Relaxed structures: YFe3

Biaxial strain was applied to YFe3 in the (0001) plane. Positive strain is tensile. The atoms and the rest of the lattice relaxed, so that the only stress is the imposed one.

YFe3 (R-3m), spin-polarized, relaxed in PBE (VASP):
{"group": "R-3m", "cell": {"a": 5.09, "c": 24.259}, "sites": [["Fe", "3b", 0, 0, 0.5], ["Fe", "6c", 0, 0, 0.3326], ["Fe", "18h", 0.001, 0.5005, 0.0812], ["Y", "3a", 0, 0, 0], ["Y", "6c", 0, 0, 0.1418]]}

YFe3 (R-3m), -1.6% biaxial strain in the (0001) plane, spin-polarized, relaxed in PBE (VASP):
{"group": "R-3m", "cell": {"a": 5.008, "c": 24.516}, "sites": [["Fe", "3b", 0, 0, 0.5], ["Fe", "6c", 0, 0, 0.3325], ["Fe", "18h", 0.0006, 0.5003, 0.0812], ["Y", "3a", 0, 0, 0], ["Y", "6c", 0, 0, 0.1416]]}

YFe3 (R-3m), -0.8% biaxial strain in the (0001) plane, spin-polarized, relaxed in PBE (VASP):
{"group": "R-3m", "cell": {"a": 5.049, "c": 24.385}, "sites": [["Fe", "3b", 0, 0, 0.5], ["Fe", "6c", 0, 0, 0.3325], ["Fe", "18h", 0.0008, 0.5004, 0.0812], ["Y", "3a", 0, 0, 0], ["Y", "6c", 0, 0, 0.1417]]}

YFe3 (R-3m), +0.8% biaxial strain in the (0001) plane, spin-polarized, relaxed in PBE (VASP):
{"group": "R-3m", "cell": {"a": 5.13, "c": 24.137}, "sites": [["Fe", "3b", 0, 0, 0.5], ["Fe", "6c", 0, 0, 0.3326], ["Fe", "18h", 0.0012, 0.5006, 0.0812], ["Y", "3a", 0, 0, 0], ["Y", "6c", 0, 0, 0.1419]]}

YFe3 (R-3m), +1.6% biaxial strain in the (0001) plane, spin-polarized, relaxed in PBE (VASP):
{"group": "R-3m", "cell": {"a": 5.171, "c": 24.02}, "sites": [["Fe", "3b", 0, 0, 0.5], ["Fe", "6c", 0, 0, 0.3327], ["Fe", "18h", 0.0015, 0.5007, 0.0811], ["Y", "3a", 0, 0, 0], ["Y", "6c", 0, 0, 0.1421]]}

YFe3 (R-3m), +1.6% biaxial strain in the (0001) plane, other dimensions held, spin-polarized, relaxed in PBE (VASP):
{"group": "R-3m", "cell": {"a": 5.171, "c": 24.259}, "sites": [["Fe", "3b", 0, 0, 0.5], ["Fe", "6c", 0, 0, 0.3326], ["Fe", "18h", 0.0018, 0.5009, 0.081], ["Y", "3a", 0, 0, 0], ["Y", "6c", 0, 0, 0.142]]}
